Relaxed structures: CaMgTe2

Films of CaMgTe2 with (11-20) faces were cut to different thicknesses. Each has the bulk's composition, and bare surfaces. The in-plane lattice was held at the bulk's, and all atoms relaxed.

The (11-20) surface of CaMgTe2 (P3m1), 4.7 Å film, relaxed in PBEsol (GPAW):
8
Lattice="7.834 0 0 0 8.2033 0 0 0 15.3691" pbc="T T F"
Te 5.253 2.051 6.719
Te 1.642 6.152 6.719
Mg 3.447 0.001 7.684
Ca 7.363 -0.001 7.68
Mg 3.447 4.103 7.685
Ca 7.363 4.101 7.689
Te 1.642 2.05 8.65
Te 5.253 6.153 8.65

The (11-20) surface of CaMgTe2 (P3m1), 7.1 Å film, relaxed in PBEsol (GPAW):
12
Lattice="7.834 0 0 0 8.2033 0 0 0 17.7381" pbc="T T F"
Te 1.169 6.635 6.243
Te 4.811 1.461 6.476
Ca 7.799 1.117 6.6
Mg 3.683 7.251 7.048
Te 1.216 2.622 8.869
Mg 4.068 2.692 8.869
Ca 0.197 5.492 8.869
Te 4.876 5.485 8.869
Mg 3.683 7.251 10.69
Ca 7.799 1.117 11.139
Te 4.811 1.461 11.262
Te 1.169 6.635 11.495

The (11-20) surface of CaMgTe2 (P3m1), 9.5 Å film, relaxed in PBEsol (GPAW):
16
Lattice="7.834 0 0 0 8.2033 0 0 0 20.1072" pbc="T T F"
Te 1.194 6.663 6.165
Te 4.799 1.436 6.494
Ca 7.782 1.1 6.657
Mg 3.608 7.297 7.235
Ca 0.114 5.454 8.686
Mg 4.025 2.741 8.798
Te 1.203 2.64 8.899
Te 4.85 5.482 8.949
Te 4.85 1.38 11.158
Te 1.203 6.742 11.208
Mg 4.025 6.843 11.31
Ca 0.114 1.352 11.421
Mg 3.608 3.196 12.872
Ca 7.782 5.202 13.45
Te 4.799 5.537 13.613
Te 1.194 2.561 13.942

The (11-20) surface of CaMgTe2 (P3m1), 11.8 Å film, relaxed in PBEsol (GPAW):
20
Lattice="7.834 0 0 0 8.2033 0 0 0 22.4763" pbc="T T F"
Te 1.188 6.648 6.152
Ca 7.79 1.108 6.546
Te 4.807 1.427 6.57
Mg 3.597 7.282 7.228
Ca 0.111 5.492 8.706
Te 1.183 2.671 8.766
Mg 3.996 2.732 8.876
Te 4.844 5.466 8.94
Ca 0.046 1.378 11.238
Te 4.793 1.373 11.238
Te 1.173 6.785 11.238
Mg 3.978 6.844 11.238
Te 4.844 5.466 13.537
Mg 3.996 2.732 13.6
Te 1.183 2.671 13.71
Ca 0.111 5.492 13.77
Mg 3.597 7.282 15.249
Ca 7.79 1.108 15.931
Te 4.807 1.427 15.907
Te 1.188 6.648 16.325
